Relaxed structures: Zn2STe

In Zn2STe, one Te atom in 9 (site 2 of 3) was replaced by Se, Sb or Bi. All runs used one cell of 36 atoms, in which the atoms and the lattice relaxed.

Zn2STe (Cm), relaxed in r2SCAN:
{"group": "Cm", "cell": {"a": 7.052, "b": 4.071, "c": 20.148, "beta": 96.7}, "sites": [["S", "2a", 0.151, 0.5, 0.9529], ["S", "2a", 0.2624, 0.5, 0.2869], ["S", "2a", 0.2678, 0, 0.8033], ["Te", "2a", 0.0392, 0, 0.118], ["Te", "2a", 0.0447, 0.5, 0.6344], ["Te", "2a", 0.1506, 0, 0.4517], ["Zn", "2a", 0.0012, 0.5, 0.5035], ["Zn", "2a", 0.1067, 0, 0.3198], ["Zn", "2a", 0.112, 0.5, 0.836], ["Zn", "2a", 0.2235, 0.5, 0.1706], ["Zn", "2a", 0.2289, 0, 0.687], ["Zn", "2a", 0.4954, 0.5, 0.9859]]}

Zn2STe (started in Cm), relaxed in r2SCANh:
{"group": "R3m", "cell": {"a": 4.071, "c": 60.022}, "sites": [["S", "3a", 0, 0, 0.2377], ["S", "3a", 0, 0, 0.3491], ["S", "3a", 0, 0, 0.7323], ["Te", "3a", 0, 0, 0.4553], ["Te", "3a", 0, 0, 0.8495], ["Te", "3a", 0, 0, 0.9607], ["Zn", "3a", 0, 0, 0.0047], ["Zn", "3a", 0, 0, 0.2765], ["Zn", "3a", 0, 0, 0.388], ["Zn", "3a", 0, 0, 0.4989], ["Zn", "3a", 0, 0, 0.7711], ["Zn", "3a", 0, 0, 0.8934]]}

Se substituting for Te (site 2 of 3) in Zn2STe (Cm), 1 in 9, relaxed in r2SCAN:
36
Lattice="-6.0782 3.5089 0.0002 -6.0782 -3.5089 -0.0002 0 -2.3382 19.9206" pbc="T T T"
Zn -6.077 -3.508 0.267
Zn -8.105 0.001 0.267
Zn -4.052 0 0.282
S -10.13 -1.171 0.939
S -6.082 -1.169 0.939
S -2.022 -1.169 0.939
Zn -10.13 -1.176 3.278
Zn -6.087 -1.166 3.278
Zn -2.018 -1.166 3.278
S -4.052 -2.338 3.91
S -8.105 -2.339 3.955
S -6.078 1.169 3.955
Zn -4.052 -2.338 6.221
Zn -8.104 -2.339 6.288
Zn -6.078 1.17 6.288
Te -6.059 -1.18 7.332
Te -2.046 -1.18 7.332
Te -10.13 -1.146 7.332
Zn -5.966 -1.233 9.958
Zn -2.138 -1.233 9.958
Zn -10.13 -1.04 9.958
Te -8.104 -2.339 10.902
Se -4.052 -2.339 10.942
Te -6.078 1.17 10.902
Zn -4.052 -2.339 13.442
Zn -8.104 -2.339 13.522
Zn -6.078 1.17 13.522
S -6.064 -3.5 14.157
S -8.119 0.009 14.157
S -4.052 -0.017 14.157
Zn -6.069 -3.503 16.483
Zn -8.114 0.006 16.483
Zn -4.052 -0.011 16.483
Te -8.105 -2.339 17.541
Te -6.078 1.17 17.542
Te -4.052 -2.339 17.563

Se substituting for Te (site 2 of 3) in Zn2STe (Cm), 1 in 9, relaxed in PBEsol:
36
Lattice="-6.0314 3.4823 0 -6.0314 -3.4823 0.0001 0 -2.3218 19.7917" pbc="T T T"
Zn -6.03 -3.482 0.268
Zn -8.043 0 0.268
Zn -4.021 -0.002 0.283
S -10.052 -1.163 0.931
S -6.036 -1.161 0.931
S -2.006 -1.161 0.931
Zn -10.052 -1.168 3.258
Zn -6.04 -1.157 3.258
Zn -2.002 -1.157 3.258
S -8.043 -2.322 3.926
S -4.021 -2.321 3.878
S -6.031 1.16 3.926
Zn -8.042 -2.321 6.244
Zn -4.021 -2.32 6.173
Zn -6.031 1.161 6.244
Te -6.011 -1.172 7.287
Te -2.031 -1.172 7.287
Te -10.052 -1.136 7.287
Zn -5.919 -1.226 9.892
Zn -2.123 -1.226 9.892
Zn -10.052 -1.031 9.891
Te -8.042 -2.322 10.833
Te -6.031 1.16 10.833
Se -4.021 -2.322 10.879
Zn -8.042 -2.322 13.437
Zn -4.021 -2.322 13.362
Zn -6.031 1.16 13.437
S -6.018 -3.475 14.062
S -8.055 0.007 14.062
S -4.021 -0.017 14.062
Zn -6.022 -3.476 16.373
Zn -8.051 0.006 16.373
Zn -4.021 -0.01 16.373
Te -8.042 -2.32 17.432
Te -6.031 1.162 17.432
Te -4.021 -2.321 17.455

Se substituting for Te (site 2 of 3) in Zn2STe (Cm), 1 in 9, relaxed in r2SCANh:
36
Lattice="-6.0769 3.5086 -0.0001 -6.0769 -3.5086 0.0001 0 -2.3396 19.9175" pbc="T T T"
Zn -6.076 -3.508 0.266
Zn -8.103 0 0.266
Zn -4.051 -0.001 0.28
S -10.128 -1.171 0.938
S -6.081 -1.169 0.938
S -2.021 -1.169 0.938
Zn -10.128 -1.176 3.278
Zn -6.085 -1.166 3.278
Zn -2.017 -1.166 3.278
S -4.051 -2.338 3.911
S -8.103 -2.34 3.954
S -6.076 1.169 3.954
Zn -4.051 -2.339 6.223
Zn -8.103 -2.339 6.288
Zn -6.077 1.17 6.288
Te -6.058 -1.181 7.331
Te -2.045 -1.181 7.331
Te -10.128 -1.147 7.331
Zn -5.966 -1.234 9.957
Zn -2.137 -1.234 9.957
Zn -10.128 -1.041 9.957
Te -8.103 -2.339 10.9
Se -4.051 -2.339 10.939
Te -6.077 1.169 10.9
Zn -4.051 -2.34 13.439
Zn -8.103 -2.34 13.52
Zn -6.077 1.169 13.52
S -6.062 -3.501 14.154
S -8.117 0.008 14.154
S -4.051 -0.018 14.154
Zn -6.068 -3.503 16.481
Zn -8.112 0.005 16.481
Zn -4.051 -0.012 16.481
Te -8.103 -2.339 17.538
Te -6.077 1.169 17.538
Te -4.051 -2.34 17.56

Se substituting for Te (site 2 of 3) in Zn2STe (Cm), 1 in 9, relaxed in HSE06:
36
Lattice="-6.1123 3.529 0 -6.1123 -3.529 0 0 -2.3529 20.0335" pbc="T T T"
Zn -6.112 -3.529 0.266
Zn -8.15 0 0.266
Zn -4.075 -0.001 0.279
S -10.187 -1.178 0.943
S -6.116 -1.176 0.943
S -2.033 -1.176 0.943
Zn -10.187 -1.182 3.297
Zn -6.12 -1.173 3.297
Zn -2.029 -1.173 3.297
S -4.075 -2.352 3.935
S -8.15 -2.353 3.978
S -6.112 1.176 3.978
Zn -8.15 -2.353 6.326
Zn -4.075 -2.352 6.261
Zn -6.112 1.176 6.326
Te -10.187 -1.154 7.374
Te -6.093 -1.187 7.374
Te -2.057 -1.187 7.374
Zn -6.001 -1.241 10.016
Zn -2.149 -1.241 10.016
Zn -10.187 -1.048 10.016
Te -8.15 -2.353 10.963
Se -4.075 -2.353 11.002
Te -6.112 1.176 10.963
Zn -4.075 -2.353 13.519
Zn -8.15 -2.353 13.598
Zn -6.112 1.176 13.598
S -6.098 -3.521 14.236
S -8.164 0.008 14.236
S -4.075 -0.017 14.236
Zn -6.103 -3.524 16.577
Zn -8.159 0.005 16.577
Zn -4.075 -0.011 16.577
Te -8.15 -2.353 17.639
Te -6.112 1.176 17.639
Te -4.075 -2.353 17.66

Sb substituting for Te (site 2 of 3) in Zn2STe (Cm), 1 in 9, relaxed in r2SCAN:
36
Lattice="-6.0781 3.5087 0.0001 -6.0781 -3.5087 -0.0001 0 -2.3386 20.1406" pbc="T T T"
Zn -6.078 -3.508 0.282
Zn -8.104 0 0.282
Zn -4.052 0.001 0.269
S -10.13 -1.17 0.953
S -6.076 -1.169 0.953
S -2.028 -1.169 0.953
Zn -10.13 -1.168 3.286
Zn -6.074 -1.171 3.286
Zn -2.03 -1.171 3.286
S -8.104 -2.339 3.952
S -4.052 -2.34 3.966
S -6.079 1.17 3.952
Zn -8.104 -2.338 6.27
Zn -4.052 -2.339 6.291
Zn -6.078 1.17 6.27
Te -10.13 -1.178 7.359
Te -6.086 -1.164 7.359
Te -2.018 -1.164 7.359
Zn -6.035 -1.194 9.975
Zn -2.069 -1.194 9.975
Zn -10.13 -1.12 9.975
Te -8.104 -2.339 11.049
Te -6.078 1.17 11.049
Sb -4.052 -2.339 11.077
Zn -8.104 -2.339 13.738
Zn -4.052 -2.338 13.657
Zn -6.078 1.17 13.738
S -6.093 -3.517 14.391
S -8.089 -0.008 14.391
S -4.052 0.017 14.391
Zn -6.085 -3.512 16.711
Zn -8.098 -0.003 16.711
Zn -4.052 0.008 16.711
Te -8.104 -2.339 17.787
Te -4.052 -2.339 17.77
Te -6.078 1.17 17.788

Sb substituting for Te (site 2 of 3) in Zn2STe (Cm), 1 in 9, relaxed in PBEsol:
36
Lattice="-6.0274 3.4798 -0.0002 -6.0274 -3.4799 0.0001 0 -2.3206 20.0198" pbc="T T T"
Zn -6.028 -3.481 0.284
Zn -8.036 -0.001 0.284
Zn -4.018 0 0.27
S -10.046 -1.162 0.945
S -6.025 -1.161 0.945
S -2.011 -1.161 0.945
Zn -10.046 -1.158 3.267
Zn -6.023 -1.161 3.267
Zn -2.013 -1.161 3.267
S -8.036 -2.32 3.922
S -4.018 -2.321 3.939
S -6.028 1.16 3.922
Zn -8.036 -2.319 6.225
Zn -4.018 -2.319 6.249
Zn -6.028 1.161 6.225
Te -10.046 -1.169 7.319
Te -6.036 -1.154 7.319
Te -2.001 -1.154 7.319
Zn -5.986 -1.185 9.912
Zn -2.051 -1.185 9.912
Zn -10.046 -1.113 9.912
Te -8.036 -2.321 10.989
Sb -4.018 -2.32 11.021
Te -6.027 1.159 10.989
Zn -4.018 -2.321 13.588
Zn -8.036 -2.321 13.655
Zn -6.027 1.159 13.655
S -6.04 -3.489 14.302
S -8.024 -0.009 14.301
S -4.018 0.013 14.301
Zn -6.034 -3.484 16.607
Zn -8.03 -0.004 16.606
Zn -4.018 0.008 16.607
Te -8.036 -2.32 17.686
Te -4.018 -2.319 17.667
Te -6.028 1.16 17.686

Sb substituting for Te (site 2 of 3) in Zn2STe (Cm), 1 in 9, relaxed in HSE06:
36
Lattice="-6.1072 3.5267 -0.0002 -6.1072 -3.5267 0.0002 0 -2.3525 20.2738" pbc="T T T"
Zn -6.107 -3.528 0.282
Zn -8.143 -0.001 0.282
Zn -4.071 -0.001 0.269
S -10.179 -1.177 0.959
S -6.105 -1.176 0.959
S -2.038 -1.176 0.959
Zn -10.179 -1.174 3.307
Zn -6.104 -1.176 3.307
Zn -2.039 -1.176 3.307
S -8.142 -2.351 3.979
S -4.071 -2.352 3.991
S -6.108 1.176 3.979
Zn -8.143 -2.351 6.312
Zn -4.071 -2.351 6.331
Zn -6.107 1.176 6.312
Te -10.179 -1.184 7.403
Te -6.114 -1.171 7.403
Te -2.029 -1.171 7.403
Zn -6.063 -1.202 10.03
Zn -2.08 -1.202 10.03
Zn -10.179 -1.126 10.031
Te -8.143 -2.352 11.125
Te -6.107 1.175 11.125
Sb -4.072 -2.352 11.16
Zn -8.143 -2.353 13.833
Zn -4.072 -2.353 13.757
Zn -6.107 1.174 13.833
S -6.123 -3.537 14.489
S -8.128 -0.011 14.489
S -4.072 0.016 14.489
Zn -6.114 -3.531 16.825
Zn -8.137 -0.004 16.825
Zn -4.072 0.007 16.825
Te -8.143 -2.351 17.906
Te -4.072 -2.351 17.888
Te -6.107 1.176 17.905

Bi substituting for Te (site 2 of 3) in Zn2STe (Cm), 1 in 9, relaxed in r2SCAN:
36
Lattice="-6.0868 3.5136 0 -6.0868 -3.5136 0 -0.0001 -2.3423 20.189" pbc="T T T"
Zn -6.087 -3.514 0.291
Zn -8.115 0 0.291
Zn -4.058 0 0.271
S -10.145 -1.172 0.955
S -6.083 -1.171 0.955
S -2.033 -1.171 0.955
Zn -10.145 -1.168 3.29
Zn -6.08 -1.173 3.29
Zn -2.035 -1.173 3.29
S -8.115 -2.342 3.946
S -6.088 1.172 3.946
S -4.058 -2.343 3.973
Zn -8.116 -2.341 6.264
Zn -4.058 -2.342 6.305
Zn -6.087 1.172 6.264
Te -10.145 -1.185 7.352
Te -6.1 -1.163 7.352
Te -2.016 -1.163 7.352
Zn -10.145 -1.17 9.962
Zn -6.086 -1.173 9.962
Zn -2.03 -1.173 9.962
Te -8.116 -2.343 11.08
Bi -4.058 -2.342 11.12
Te -6.086 1.171 11.08
Zn -8.116 -2.343 13.779
Zn -4.058 -2.342 13.765
Zn -6.087 1.171 13.779
S -6.109 -3.527 14.446
S -8.093 -0.013 14.446
S -4.058 0.026 14.446
Zn -6.098 -3.52 16.769
Zn -8.105 -0.006 16.769
Zn -4.058 0.013 16.769
Te -8.116 -2.342 17.843
Te -4.058 -2.342 17.815
Te -6.087 1.171 17.843

Bi substituting for Te (site 2 of 3) in Zn2STe (Cm), 1 in 9, relaxed in PBEsol:
36
Lattice="-6.0359 3.4847 -0.0002 -6.0359 -3.4847 0.0001 0 -2.3239 20.0706" pbc="T T T"
Zn -6.037 -3.486 0.293
Zn -8.047 -0.001 0.293
Zn -4.024 0 0.271
S -10.06 -1.163 0.947
S -6.032 -1.162 0.947
S -2.016 -1.162 0.947
Zn -10.06 -1.158 3.27
Zn -6.029 -1.164 3.27
Zn -2.019 -1.164 3.27
S -8.047 -2.323 3.916
S -4.024 -2.325 3.947
S -6.037 1.162 3.916
Zn -8.048 -2.322 6.219
Zn -6.036 1.163 6.218
Zn -4.024 -2.322 6.264
Te -10.06 -1.177 7.311
Te -6.05 -1.152 7.311
Te -1.998 -1.152 7.311
Zn -10.06 -1.163 9.9
Zn -6.036 -1.162 9.9
Zn -2.011 -1.162 9.9
Te -8.048 -2.324 11.023
Te -6.036 1.161 11.023
Bi -4.024 -2.324 11.066
Zn -8.048 -2.325 13.699
Zn -4.024 -2.325 13.7
Zn -6.036 1.16 13.699
S -6.057 -3.499 14.359
S -8.027 -0.014 14.359
S -4.024 0.022 14.359
Zn -6.048 -3.492 16.667
Zn -8.036 -0.007 16.667
Zn -4.024 0.014 16.667
Te -8.048 -2.323 17.745
Te -4.024 -2.323 17.715
Te -6.036 1.162 17.745

Bi substituting for Te (site 2 of 3) in Zn2STe (Cm), 1 in 9, relaxed in HSE06:
36
Lattice="-6.1155 3.5316 -0.0002 -6.1155 -3.5316 0.0001 -0.0001 -2.3553 20.3203" pbc="T T T"
Zn -6.116 -3.532 0.29
Zn -8.154 -0.001 0.29
Zn -4.077 0 0.271
S -10.193 -1.178 0.961
S -6.112 -1.177 0.961
S -2.042 -1.177 0.961
Zn -10.193 -1.175 3.31
Zn -6.11 -1.179 3.31
Zn -2.045 -1.179 3.31
S -8.153 -2.354 3.974
S -4.077 -2.356 3.999
S -6.116 1.177 3.973
Zn -8.154 -2.354 6.306
Zn -4.077 -2.355 6.344
Zn -6.116 1.177 6.306
Te -10.193 -1.191 7.396
Te -6.127 -1.17 7.396
Te -2.027 -1.17 7.396
Zn -10.193 -1.173 10.021
Zn -6.112 -1.179 10.021
Zn -2.043 -1.179 10.021
Te -8.154 -2.355 11.155
Bi -4.077 -2.355 11.201
Te -6.116 1.177 11.155
Zn -8.154 -2.356 13.872
Zn -4.077 -2.356 13.86
Zn -6.116 1.176 13.872
S -6.138 -3.546 14.542
S -8.131 -0.015 14.542
S -4.077 0.025 14.542
Zn -6.127 -3.538 16.88
Zn -8.143 -0.007 16.88
Zn -4.077 0.013 16.88
Te -4.077 -2.354 17.932
Te -8.154 -2.354 17.959
Te -6.116 1.177 17.959
